Computed properties of MoNi9Bi2 (P4/mmm)

This crystal was modelled from MoNi9Sb2 (P4/mmm) by replacing Sb by Bi.

Method
VASP relaxed the cell in r2SCAN, with PBE PAW potentials (Ni, Mo_sv, Bi_d), a 450 eV cutoff, Gaussian smearing of 0.1 eV. A copy was also relaxed with PBEsol (VASP) and the machine-learned potential MACE-MPA-0.

Computing times, on virtual CPUs of a shared AMD EPYC server
Method | k-points | One run
r2SCAN (VASP) | 9×9×3 | not given
r2SCAN (GPAW) | 9×9×3 | 9.1 min on 8 CPUs
PBEsol (VASP) | 9×9×3 | not given
MS2 (VASP) | 9×9×3 | not given
v2-sregTM (VASP) | 9×9×3 | not given
MACE-MPA-0 | n/a | 1 s on 1 CPU
One run is the wall time to compute the 12-atom cell from scratch, at fixed geometry with those k-points, plus any analysis of its bands, orbitals and charges, which differs between methods.

The properties listed below are for a state with no moment on Ni. The density of states is a broadened average over interpolated bands, and can be 20% or more from the value at the Fermi level itself.

Structure
The crystal is tetragonal (P4/mmm). Its primitive cell in extended XYZ format, in Å:
12
Lattice="3.6776 0 0 0 3.6776 0 0 0 11.6514" pbc="T T T"
Ni 1.839 1.839 0
Ni 0 1.839 5.826
Ni 1.839 0 5.826
Ni 1.839 1.839 3.471
Ni 1.839 1.839 8.18
Ni 0 1.839 1.694
Ni 0 1.839 9.958
Ni 1.839 0 1.694
Ni 1.839 0 9.958
Mo 0 0 0
Bi 0 0 3.898
Bi 0 0 7.753

Properties
Property | Method and value
Formation energy (eV/atom) | r2SCAN gives 0.168, PBEsol gives 0.084, MACE-MPA-0 gives 0.098
Volume per atom (Å³) | r2SCAN gives 13.13, PBEsol gives 12.82, MACE-MPA-0 gives 13.26
Bulk modulus (GPa) | MACE-MPA-0 gives 148
Density of states within 0.4 eV of E_F (states/eV per atom) | r2SCAN gives 0.86, PBEsol gives 0.99

It has no band gap in r2SCAN, and the states at the Fermi level are mainly Ni d.

Stability
At 0 K, MACE-MPA-0 finds no imaginary vibration in a supercell of 48 atoms. In r2SCAN it is unstable against its elements.